Computed properties of CoNi2Zn (R-3m)

The starting structure is a calculated one from the Alexandria database (agm003934498).

We optimised the atoms and lattice with plane-wave PBEsol, keeping the symmetry. We then ran the hybrid HSE06 on the result. For comparison we relaxed it with the machine-learned potential MACE-MPA-0 and r2SCAN.

Computing times, on virtual CPUs of a shared AMD EPYC server
Method | k-points | One run
PBEsol | 16×16×16 | 1.7 min on 1 CPU
r2SCAN | 16×16×16 | 1.7 min on 1 CPU
HSE06 | 15×15×15 | 2 min on 16 CPUs
MACE-MPA-0 | n/a | under 1 s on 1 CPU
PBEsol+DMFT (w2dynamics) | 16×16×16 | not given
One run is the wall time to compute the 4-atom cell from scratch, at fixed geometry with those k-points, plus any analysis of its bands, orbitals and charges, which differs between methods. DMFT's k-points and times are for primitive cells, which can have fewer atoms, and one run covers its bands and all the iterations of its loop.

The Fermi velocity is from interpolated bands, which at times puts it 10 to 20% too low. HSE06 tends to make a metal's bands too wide and its moments too large, so a GGA is often nearer to measurement. The density of states is a broadened average over interpolated bands, and can be 20% or more from the value at the Fermi level itself. Bulk CoNi2Zn was computed with parallel spins. At its relaxed geometry under PBEsol, the lower of two antiparallel starts ends within 15 meV per magnetic atom, so the true order is left open.

The crystal is trigonal, R-3m (No. 166, hexagonal axes), with a = 2.503 Å, c = 24.197 Å. Its sites are Co 3a (0, 0, 0); Ni 6c (0, 0, 0.2521); Zn 3b (0, 0, 1/2).

At 0 K, PBEsol finds no imaginary vibration at the zone centre.

Property | Method and value
Formation energy (eV/atom) | PBEsol gives −0.040, MACE-MPA-0 gives −0.041
Spin moment per atom (μB) | PBEsol gives 0.58, HSE06 gives 0.84, r2SCAN gives 0.74
Volume per atom (Å³) | PBEsol gives 10.94, MACE-MPA-0 gives 11.58
Bulk modulus (GPa) | PBEsol gives 198, MACE-MPA-0 gives 174
Density of states at E_F (states/eV per atom) | PBEsol gives 1.05, HSE06 gives 0.49, r2SCAN gives 0.98
Shear modulus (GPa) | PBEsol gives 84, MACE-MPA-0 gives 77
Debye temperature from elasticity (K) | PBEsol gives 454, MACE-MPA-0 gives 439
Highest phonon at Γ (cm⁻¹) | PBEsol gives 289, MACE-MPA-0 gives 265
Mean Fermi velocity (10⁵ m/s) | PBEsol gives 3.0, r2SCAN gives 3.3

It has no band gap in PBEsol, and the states at the Fermi level are mainly Ni d and Co d. It has none in HSE06 either. Dynamical mean-field theory (PBEsol+DMFT in w2dynamics; U = 7.3 eV and J = 0.88 eV on Co d; U = 8.5 eV and J = 0.93 eV on Ni d) describes the paramagnet at 600 K. Such results depend on U and J. The paramagnet is a Fermi liquid. It has a mass enhancement of 2.2 and unscreened d moments of up to 0.9 μB.